Relaxed structures: Cr2Al

In Cr2Al, one Cr atom in 18 was replaced by Zr, Rh or Re. All runs used one cell of 27 atoms, in which the atoms and the lattice relaxed.

Zr substituting for Cr in Cr2Al (I4/mmm), 1 in 18, relaxed in r2SCAN (our DFT code):
{"group": "I4mm", "cell": {"a": 8.938, "c": 8.666}, "sites": [["Al", "2a", 0, 0, 0.3326], ["Al", "8c", 0.1765, 0.1765, 0.8373], ["Al", "8d", 0, 0.3311, 0.3326], ["Cr", "2a", 0, 0, 0.0144], ["Cr", "8c", 0.1659, 0.1659, 0.1466], ["Cr", "8c", 0.174, 0.174, 0.5187], ["Cr", "8d", 0, 0.3346, 0.0161], ["Cr", "8d", 0, 0.3365, 0.6457], ["Zr", "2a", 0, 0, 0.6654]]}

Zr substituting for Cr in Cr2Al (I4/mmm), 1 in 18, relaxed in PBEsol (our DFT code):
{"group": "I4mm", "cell": {"a": 8.911, "c": 8.604}, "sites": [["Al", "2a", 0, 0, 0.3317], ["Al", "8c", 0.1753, 0.1753, 0.837], ["Al", "8d", 0, 0.3313, 0.3327], ["Cr", "2a", 0, 0, 0.0147], ["Cr", "8c", 0.1661, 0.1661, 0.1468], ["Cr", "8c", 0.174, 0.174, 0.5185], ["Cr", "8d", 0, 0.3348, 0.0165], ["Cr", "8d", 0, 0.3369, 0.6463], ["Zr", "2a", 0, 0, 0.6625]]}

Zr substituting for Cr in Cr2Al (I4/mmm), 1 in 18, relaxed in r2SCAN-L (VASP):
{"group": "I4mm", "cell": {"a": 8.925, "c": 8.641}, "sites": [["Al", "2a", 0, 0, 0.3327], ["Al", "8c", 0.1768, 0.1768, 0.8371], ["Al", "8d", 0, 0.3309, 0.3326], ["Cr", "2a", 0, 0, 0.0137], ["Cr", "8c", 0.1658, 0.1658, 0.1467], ["Cr", "8c", 0.1742, 0.1742, 0.5184], ["Cr", "8d", 0, 0.3347, 0.0159], ["Cr", "8d", 0, 0.3368, 0.6462], ["Zr", "2a", 0, 0, 0.6662]]}

Rh substituting for Cr in Cr2Al (I4/mmm), 1 in 18, relaxed in r2SCAN (our DFT code):
{"group": "I4mm", "cell": {"a": 8.764, "c": 8.722}, "sites": [["Al", "2a", 0, 0, 0.3341], ["Al", "8c", 0.1684, 0.1684, 0.8348], ["Al", "8d", 0, 0.3337, 0.3323], ["Cr", "2a", 0, 0, 0.0216], ["Cr", "8c", 0.1676, 0.1676, 0.1462], ["Cr", "8c", 0.17, 0.17, 0.5148], ["Cr", "8d", 0, 0.3313, 0.6478], ["Cr", "8d", 0, 0.3342, 0.0166], ["Rh", "2a", 0, 0, 0.6737]]}

Rh substituting for Cr in Cr2Al (I4/mmm), 1 in 18, relaxed in PBEsol (our DFT code):
{"group": "I4mm", "cell": {"a": 8.743, "c": 8.664}, "sites": [["Al", "2a", 0, 0, 0.3345], ["Al", "8c", 0.1683, 0.1683, 0.8349], ["Al", "8d", 0, 0.3338, 0.3322], ["Cr", "2a", 0, 0, 0.0222], ["Cr", "8c", 0.1676, 0.1676, 0.1467], ["Cr", "8c", 0.1701, 0.1701, 0.5143], ["Cr", "8d", 0, 0.3314, 0.6479], ["Cr", "8d", 0, 0.3342, 0.0166], ["Rh", "2a", 0, 0, 0.6729]]}

Rh substituting for Cr in Cr2Al (I4/mmm), 1 in 18, relaxed in r2SCAN-L (VASP):
{"group": "I4mm", "cell": {"a": 8.751, "c": 8.705}, "sites": [["Al", "2a", 0, 0, 0.3343], ["Al", "8c", 0.1689, 0.1689, 0.835], ["Al", "8d", 0, 0.3336, 0.3322], ["Cr", "2a", 0, 0, 0.0215], ["Cr", "8c", 0.1675, 0.1675, 0.1465], ["Cr", "8c", 0.1701, 0.1701, 0.5144], ["Cr", "8d", 0, 0.3315, 0.648], ["Cr", "8d", 0, 0.3343, 0.0164], ["Rh", "2a", 0, 0, 0.6741]]}

Re substituting for Cr in Cr2Al (I4/mmm), 1 in 18, relaxed in r2SCAN (our DFT code):
{"group": "I4mm", "cell": {"a": 8.814, "c": 8.672}, "sites": [["Al", "2a", 0, 0, 0.3332], ["Al", "8c", 0.1694, 0.1694, 0.8347], ["Al", "8d", 0, 0.3334, 0.3329], ["Cr", "2a", 0, 0, 0.0171], ["Cr", "8c", 0.1662, 0.1662, 0.1473], ["Cr", "8c", 0.1691, 0.1691, 0.5161], ["Cr", "8d", 0, 0.3342, 0.0182], ["Cr", "8d", 0, 0.3344, 0.6486], ["Re", "2a", 0, 0, 0.6585]]}

Re substituting for Cr in Cr2Al (I4/mmm), 1 in 18, relaxed in PBEsol (our DFT code):
{"group": "I4mm", "cell": {"a": 8.794, "c": 8.612}, "sites": [["Al", "2a", 0, 0, 0.3333], ["Al", "8c", 0.1695, 0.1695, 0.8347], ["Al", "8d", 0, 0.3334, 0.3329], ["Cr", "2a", 0, 0, 0.0172], ["Cr", "8c", 0.1662, 0.1662, 0.1474], ["Cr", "8c", 0.1693, 0.1693, 0.5159], ["Cr", "8d", 0, 0.3342, 0.0181], ["Cr", "8d", 0, 0.3344, 0.6487], ["Re", "2a", 0, 0, 0.659]]}

Re substituting for Cr in Cr2Al (I4/mmm), 1 in 18, relaxed in r2SCAN-L (VASP):
{"group": "I4mm", "cell": {"a": 8.8, "c": 8.651}, "sites": [["Al", "2a", 0, 0, 0.3332], ["Al", "8c", 0.1697, 0.1697, 0.8348], ["Al", "8d", 0, 0.3333, 0.3329], ["Cr", "2a", 0, 0, 0.017], ["Cr", "8c", 0.1662, 0.1662, 0.1474], ["Cr", "8c", 0.1693, 0.1693, 0.5158], ["Cr", "8d", 0, 0.3343, 0.018], ["Cr", "8d", 0, 0.3346, 0.6488], ["Re", "2a", 0, 0, 0.659]]}
